Crystal record: Na2AlInSi4O12 (C2)

Na2AlInSi4O12 was modelled from NaInSi2O6 (C2/c) by replacing 50% of the In by Al in an ordered pattern.

How was it computed?
PBE: plane-wave DFT (VASP), gave the structure
PBE0: hybrid DFT (VASP), at the PBE geometry
MACE-MPA-0: machine-learned potential, relaxed for itself

Computing times, on virtual CPUs of a shared server
Method | k-points | One run
PBE (VASP) | 3×3×4 | 2.6 min on 1 CPU
r2SCAN (VASP) | 3×3×4 | 3.3 min on 2 CPUs
PBE0 (VASP) | 2×2×2 | 4.8 min on 4 CPUs
MACE-MPA-0 | n/a | 1 s on 1 CPU
One run is the wall time to compute the 20-atom cell from scratch, at fixed geometry with those k-points, plus any analysis of its bands, orbitals and charges, which differs between methods.

The PBE0 k-mesh misses a band edge, which was reached by a step of 0.12 eV along the PBE bands.

Where are the atoms?
Monoclinic, C2 (No. 5), with a = 9.806 Å, b = 8.943 Å, c = 5.390 Å, β = 108.0°
O 4c (0.351, 0.251, 0.061), 4c (0.157, 0.488, 0.745), 4c (0.143, 0.508, 0.234), 4c (0.383, 0.426, 0.588), 4c (0.111, 0.084, 0.860), 4c (0.132, 0.245, 0.445)
Na 2b (0, 0.698, 1/2), 2a (0, 0.299, 0)
Si 4c (0.212, 0.587, 0.020), 4c (0.207, 0.408, 0.508)
Al 2b (0, 0.106, 1/2)
In 2a (0, 0.901, 0)

What is known of its stability?
At 0 K, PBE finds no imaginary vibration at the zone centre. Its PBE energy of mixing from NaInSi2O6 and NaAlSi2O6 in the C2/c structure is +10 meV/atom.

What does the calculation predict?
Property | Method and value
Band gap (eV) | PBE gives 4.21, PBE0 gives 6.80
Formation energy (eV/atom) | PBE gives −2.562, MACE-MPA-0 gives −2.715
Volume per atom (Å³) | PBE gives 11.24, MACE-MPA-0 gives 11.25
Mean static permittivity | PBE gives 7.9
Bulk modulus (GPa) | PBE gives 105, MACE-MPA-0 gives 107
Harmonic-mean electron mass (m_e) | PBE gives 0.445

In PBE the gap is indirect; the valence edge is mainly O p; the conduction edge is mainly O s and In s.